Relaxed structures: Ti2CSn

The amount of B in strained Ti2CSn was varied, by putting it in place of one C atom in cells of 32 and 16 atoms. In each cell the atoms and the lattice normal to the strained plane relaxed.

B substituting for C in Ti2CSn (P63/mmc), under +1.6% of biaxial strain in the (0001) plane (on the ordered crystal's own axes), 12.5% B, relaxed in PBEsol:
{"group": "P-3m1", "cell": {"a": 6.38, "c": 13.557}, "sites": [["B", "1a", 0, 0, 0], ["C", "1b", 0, 0, 0.5], ["C", "3e", 0, 0.5, 0], ["C", "3f", 0, 0.5, 0.5], ["Sn", "2d", "1/3", "2/3", 0.252], ["Sn", "6i", 0.1668, 0.3336, 0.7498], ["Ti", "2d", "1/3", "2/3", 0.5801], ["Ti", "2d", "1/3", "2/3", 0.9191], ["Ti", "6i", 0.1664, 0.3328, 0.4196], ["Ti", "6i", 0.1702, 0.3404, 0.0822]]}

B substituting for C in Ti2CSn (P63/mmc), under +1.6% of biaxial strain in the (0001) plane (on the ordered crystal's own axes), 12.5% B, relaxed in r2SCAN:
{"group": "P-3m1", "cell": {"a": 6.38, "c": 13.715}, "sites": [["B", "1a", 0, 0, 0], ["C", "1b", 0, 0, 0.5], ["C", "3e", 0, 0.5, 0], ["C", "3f", 0, 0.5, 0.5], ["Sn", "2d", "1/3", "2/3", 0.2519], ["Sn", "6i", 0.1669, 0.3337, 0.7498], ["Ti", "2d", "1/3", "2/3", 0.5802], ["Ti", "2d", "1/3", "2/3", 0.9191], ["Ti", "6i", 0.1664, 0.3328, 0.4195], ["Ti", "6i", 0.1699, 0.3398, 0.0822]]}

B substituting for C in Ti2CSn (P63/mmc), under +1.6% of biaxial strain in the (0001) plane (on the ordered crystal's own axes), 25% B, relaxed in PBEsol:
16
Lattice="3.1898 0 0 -1.5949 2.7625 0 0 0 27.1951" pbc="T T T"
B 0 0 0
Ti 0 1.842 1.168
Sn 1.595 0.921 3.463
Ti 0 1.842 5.759
C 0 0 6.848
Ti 1.595 0.921 7.939
Sn 0 1.842 10.224
Ti 1.595 0.921 12.506
C 0 0 13.598
Ti 0 1.842 14.689
Sn 1.595 0.921 16.971
Ti 0 1.842 19.256
C 0 0 20.347
Ti 1.595 0.921 21.436
Sn 0 1.842 23.732
Ti 1.595 0.921 26.027

B substituting for C in Ti2CSn (P63/mmc), under +1.6% of biaxial strain in the (0001) plane (on the ordered crystal's own axes), 25% B, relaxed in r2SCAN:
16
Lattice="3.1898 0 0 -1.5949 2.7625 0 0 0 27.513" pbc="T T T"
B 0 0 0
Ti 0 1.842 1.178
Sn 1.595 0.921 3.506
Ti 0 1.842 5.826
C 0 0 6.928
Ti 1.595 0.921 8.033
Sn 0 1.842 10.344
Ti 1.595 0.921 12.652
C 0 0 13.756
Ti 0 1.842 14.861
Sn 1.595 0.921 17.169
Ti 0 1.842 19.48
C 0 0 20.585
Ti 1.595 0.921 21.687
Sn 0 1.842 24.007
Ti 1.595 0.921 26.335
